Crystal record: NbPt2S3Se3 (Cm)

NbPt2S3Se3 was built from SnPt2S3Se3 (Cm; itself made from PtSe2 by substitution) by replacing Sn by Nb.

Method
Structure relaxed by rev-vdW-DF2 in the program VASP.

Computing times, on virtual CPUs of a shared Intel Xeon server
Method | k-points | One run
rev-vdW-DF2 (VASP) | 9×9×4 | not given
PBEsol+DMFT (w2dynamics) | 10×10×4 | 16 min on 8 CPUs
One run is the wall time to compute the 9-atom cell from scratch, at fixed geometry with those k-points, plus any analysis of its bands, orbitals and charges, which differs between methods. DMFT's k-points and times are for primitive cells, which can have fewer atoms, and one run covers its bands and all the iterations of its loop.

An atom moved by 0.8 Å as the cell relaxed, so its bonds may not be those that it was built with. The formation energy's elemental references include the S8 molecule. The density of states is a broadened average over interpolated bands, and can be 20% or more from the value at the Fermi level itself.

Structure
The crystal is monoclinic, Cm (No. 8), with a = 12.407 Å, b = 3.569 Å, c = 8.417 Å, β = 105.3°. Its sites are S 2a (0.2730, 0, 0.374), 2a (0.6699, 0, 0.983), 2a (0.3918, 0, 0.965); Se 2a (0.9942, 0, 0.301), 2a (0.9744, 0, 0.698), 2a (0.6831, 0, 0.654); Nb 2a (0.0460, 0, 0.030); Pt 2a (0.6386, 0, 0.321), 2a (0.3289, 0, 0.674).

Properties
Property | rev-vdW-DF2
Formation energy (eV/atom) | −0.572
Volume per atom (Å³) | 19.98
Density of states at E_F (states/eV per atom) | 0.23

It has no band gap in rev-vdW-DF2, and the states at the Fermi level are mainly Nb d, Pt d, S p and Se p. Dynamical mean-field theory (PBEsol+DMFT in w2dynamics; U = 3 eV and J = 0.48 eV on Nb d; a static U of 3 eV on S p and 3 eV on Se p) describes the paramagnet at 600 K. Such results depend on U and J, and some true Mott insulators stay metals. The paramagnet is a Fermi liquid. It has a mass enhancement of 1.0 and no large unscreened d moment.